Crystal record: Ti2Hf5C7 (R3m)

This crystal was built from Ti2Si5C7 (R3m; itself made from SiC by substitution) by replacing Si by Hf.

Method
Our DFT code relaxed the cell in HSE06, with our DFT code's soft PAW datasets, plane waves to 420 eV, Gaussian smearing of 0.02 eV, and energies, forces and stresses corrected to twice the k-points along each axis by r2SCAN's change. That geometry also served for r2SCAN+SOC (our DFT code). A copy was also relaxed with r2SCAN (our DFT code).

Computing times, on virtual CPUs of a shared AMD EPYC server
Method | k-points | One run
HSE06 (our DFT code) | 4×4×4 | 2.2 min on 2 CPUs
r2SCAN (our DFT code) | 8×8×8 | 4 min on 1 CPU
r2SCAN+SOC (our DFT code) | 8×8×8 | 3.5 min on 6 CPUs
TASK (VASP) | 8×8×8 | not given
B3LYP (our DFT code) | 4×4×4 | 3.1 min on 4 CPUs
One run is the wall time to compute the 14-atom cell from scratch, at fixed geometry with those k-points, plus any analysis of its bands, orbitals and charges, which differs between methods. Semilocal runs correct the energies, forces and stresses of HSE06 (our DFT code) and B3LYP (our DFT code) for a coarse k-mesh, and a single run's time leaves them out.

The formation energy's elemental references include diamond-cubic C. The HSE06 k-mesh is coarse, which can put its gap about 0.05 eV off.

Structure
Trigonal, R3m (No. 160, hexagonal axes), with a = 3.555 Å, c = 57.383 Å
C 3a (0, 0, 0.8456), 3a (0, 0, 0.7533), 3a (0, 0, 0.6035), 3a (0, 0, 0.4686), 3a (0, 0, 0.3185), 3a (0, 0, 0.2294), 3a (0, 0, 0.0358)
Hf 3a (0, 0, 0.7151), 3a (0, 0, 0.4311), 3a (0, 0, 0.2803), 3a (0, 0, 0.1909), 3a (0, 0, 0.9976)
Ti 3a (0, 0, 0.8105), 3a (0, 0, 0.5698)

Hf has 4 C at 2.13 to 2.20 Å; Ti has 4 C at 1.93 to 2.11 Å.

Properties
Property | Method and value
Band gap (eV) | HSE06 gives 1.31, r2SCAN gives 0.91, r2SCAN+SOC gives 0.78
Formation energy (eV/atom) | HSE06 gives −0.400, r2SCAN gives −0.508
Volume per atom (Å³) | HSE06 gives 14.95, r2SCAN gives 14.97
Harmonic-mean electron mass (m_e) | r2SCAN gives 0.525, r2SCAN+SOC gives 0.497
Harmonic-mean hole mass (m_e) | r2SCAN+SOC gives 1.19

In HSE06 the gap is indirect. The hybrid B3LYP in our DFT code disagrees on the band gap, giving 1.84 eV.

Stability
At 0 K, HSE06 finds no imaginary vibration at the zone centre.